Computed properties of CrRuFe2 (P4/mmm)

This crystal was derived from VRuCo2 (P4/mmm) by replacing Co by Fe, then replacing V by Cr.

How was it computed?
VASP relaxed the cell in PBEsol, with PBE PAW potentials (Cr_pv, Fe, Ru_pv), a 500 eV cutoff, Gaussian smearing of 0.1 eV.

Computing times, on virtual CPUs of a shared Intel Xeon server
Method | k-points | One run
PBEsol (VASP) | 10×10×10 | not given
revTPSS (VASP) | 10×10×10 | not given
RPA@PBEsol (VASP) | n/a | not given
PBEsol+DMFT (w2dynamics) | 16×16×16 | 18 min on 8 CPUs
One run is the wall time to compute the 4-atom cell from scratch, at fixed geometry with those k-points, plus any analysis of its bands, orbitals and charges, which differs between methods. The RPA's time for a cell covers about twenty starts of its program, on the primitive cell and several k-meshes, which count as one run. DMFT's k-points and times are for primitive cells, which can have fewer atoms, and one run covers its bands and all the iterations of its loop.

Where are the atoms?
{"space_group": "P4/mmm (No. 123)", "abc_angstrom": [3.548, 3.548, 3.615], "angles": [90, 90, 90], "sites": [["Cr", "1a", 0, 0, 0], ["Fe", "2e", 0, 0.5, 0.5], ["Ru", "1c", 0.5, 0.5, 0]]}

What is known of its stability?
In PBEsol it is unstable against its elements. The RPA's numerical error is about 5 meV per atom in a crystal with a clear gap and 15 in one without (40 in a magnetic metal), or at times three times that, so it doesn't resolve smaller differences. Its formation energies count from magnetic elements whose own energies can be 0.1 to 0.2 eV per atom off. In RPA@PBEsol (VASP), at the PBEsol geometry and so with some strain energy, this crystal's formation energy from the elements is 0.112 eV/atom.

What does the calculation predict?
Method
PBEsol

Bulk CrRuFe2 was computed with parallel spins. At its relaxed geometry under PBEsol, the lower of two antiparallel starts ends about 20 meV per magnetic atom higher, and no other order was tried. The machine-learned potential SevenNet-0 has no result, as it relaxes the parent to another structure. Dynamical mean-field theory (PBEsol+DMFT in w2dynamics; U = 4.5 eV and J = 0.7 eV on Cr d; U = 6.6 eV and J = 0.82 eV on Fe d; U = 4.7 eV and J = 0.62 eV on Ru d) describes the paramagnet at 600 K. Such results depend on U and J. The paramagnet is a Fermi liquid. It has a mass enhancement of 1.8 and no large unscreened d moment.